Relaxed structures: Hf2GeSiO8

In Hf2GeSiO8, one Hf atom in 4 (site 2 of 2) was replaced by Zr, In or Ta. All runs used one cell of 24 atoms, in which the atoms and the lattice relaxed.

Hf2GeSiO8 (C2), relaxed in PBE (Quantum ESPRESSO):
{"group": "C2", "cell": {"a": 6.828, "b": 10.592, "c": 4.828, "beta": 134.99}, "sites": [["Ge", "2b", 0, 0.75, 0.5], ["Hf", "2a", 0, 0.5, 0], ["Hf", "2b", 0, 0.25, 0.5], ["O", "4c", 0.1655, 0.078, 0.9136], ["O", "4c", 0.168, 0.669, 0.3906], ["O", "4c", 0.2226, 0.331, 0.0545], ["O", "4c", 0.2482, 0.422, 0.5826], ["Si", "2a", 0, 0, 0]]}

Zr substituting for Hf (site 2 of 2) in Hf2GeSiO8 (C2), 1 in 4, relaxed in PBE (Quantum ESPRESSO):
24
Lattice="-2.4157 2.4155 5.3053 2.4157 -2.4155 5.3053 4.8315 4.8311 0" pbc="T T T"
Hf 2.415 2.415 0
Si 4.828 4.828 0
O 1.337 1.607 1.789
O 3.49 3.227 1.795
Zr 2.416 0 2.653
Ge 0 2.416 2.656
Hf 2.416 4.831 2.653
O -0.81 1.073 3.509
O 4.022 1.08 3.517
O 0.811 3.758 3.509
O 5.641 3.751 3.517
O 1.61 1.206 4.484
O 3.216 3.634 4.477
Hf 0 0 5.305
Si 2.419 2.419 5.305
O -1.206 1.607 6.129
O 3.634 1.618 6.131
O 1.206 3.224 6.129
O 6.029 3.213 6.131
O 1.079 0.808 7.095
O 3.757 4.019 7.1
Ge 2.416 4.831 7.954
O 0.806 1.21 9.789
O 4.031 3.612 9.782

In substituting for Hf (site 2 of 2) in Hf2GeSiO8 (C2), 1 in 4, spin-polarized, relaxed in PBE (Quantum ESPRESSO):
24
Lattice="-2.4135 2.4182 5.3812 2.4135 -2.4182 5.3812 4.8316 4.8411 0" pbc="T T T"
O 1.312 1.635 1.771
O 3.475 3.227 1.838
Ge 4.83 2.422 2.697
Hf 2.417 4.84 2.69
O -0.796 1.057 3.54
O 0.798 3.781 3.54
O 4.035 1.112 3.618
O 5.625 3.732 3.618
O 3.215 3.654 4.533
O 1.579 1.253 4.581
Hf 0.017 0.011 5.383
Hf 4.812 -0.008 5.383
Si 2.424 2.439 5.38
Si 2.41 7.241 5.38
O -1.247 1.548 6.188
O 3.644 1.651 6.22
O 6.017 3.192 6.22
O 1.249 3.291 6.188
O 1.103 0.786 7.152
O 3.772 4.035 7.219
Ge 2.415 0.001 8.069
In 0.001 2.419 8.065
O 4.033 3.608 9.914
O 0.837 1.168 9.962

Ta substituting for Hf (site 2 of 2) in Hf2GeSiO8 (C2), 1 in 4, spin-polarized, relaxed in PBE (Quantum ESPRESSO):
24
Lattice="-2.4161 2.4155 5.2486 2.4161 -2.4155 5.2486 4.8298 4.8285 0" pbc="T T T"
O 1.357 1.61 1.756
O 3.496 3.219 1.775
Ge 4.83 2.414 2.647
Hf 2.414 4.829 2.626
O 4.037 1.045 3.482
O -0.814 1.09 3.484
O 0.813 3.74 3.484
O 5.624 3.783 3.482
O 1.645 1.175 4.395
O 3.203 3.628 4.437
Si 2.417 -2.398 5.249
Si 2.414 2.397 5.249
Hf 0.006 4.825 5.249
Hf 4.823 4.833 5.249
O 3.635 1.612 6.076
O -1.18 1.658 6.086
O 1.179 3.172 6.086
O 6.026 3.215 6.076
O 1.058 0.804 7.005
O 3.749 4.024 7.023
Ge 2.415 -0.001 7.851
Ta -0.001 2.415 7.87
O 0.77 1.24 9.643
O 4.042 3.614 9.686
